Trigonal ZrSiCSn from first principles

This crystal was derived from GeSiCSn (R3m; itself made from SiC by substitution) by replacing Ge by Pb, then replacing Pb by Zr.

How was it computed?
Structure relaxed by rev-vdW-DF2 in the program VASP.

Computing times, on virtual CPUs of a shared server
Method | k-points | One run
rev-vdW-DF2 (VASP) | 14×14×14 | 3.1 min on 1 CPU
One run is the wall time to compute the 4-atom cell from scratch, at fixed geometry with those k-points, plus any analysis of its bands, orbitals and charges, which differs between methods.

A machine-learned potential finds that this structure, once disturbed, distorts and gains at least 247 meV per atom. The density of states is a broadened average over interpolated bands, and can be 20% or more from the value at the Fermi level itself. The formation energy's elemental references include diamond-cubic C. The Fermi velocity is from interpolated bands, which at times puts it 10 to 20% too low.

What does the calculation predict?
Property | rev-vdW-DF2
Formation energy (eV/atom) | 0.184
Volume per atom (Å³) | 17.57
Density of states at E_F (states/eV per atom) | 0.54
Mean Fermi velocity (10⁵ m/s) | 3.7

It has no band gap in rev-vdW-DF2, and the states at the Fermi level are mainly Zr d.

What is known of its stability?
In rev-vdW-DF2 it is unstable against its elements.

Where are the atoms?
data_ZrSiCSn
_symmetry_space_group_name_H-M 'R3m'
_symmetry_Int_Tables_number 160
_cell_length_a 3.152
_cell_length_b 3.152
_cell_length_c 24.502
_cell_angle_alpha 90
_cell_angle_beta 90
_cell_angle_gamma 120
loop_
_atom_site_label
_atom_site_fract_x
_atom_site_fract_y
_atom_site_fract_z
C1 0 0 0.0025
Si1 0 0 0.361
Zr1 0 0 0.4757
Sn1 0 0 0.9108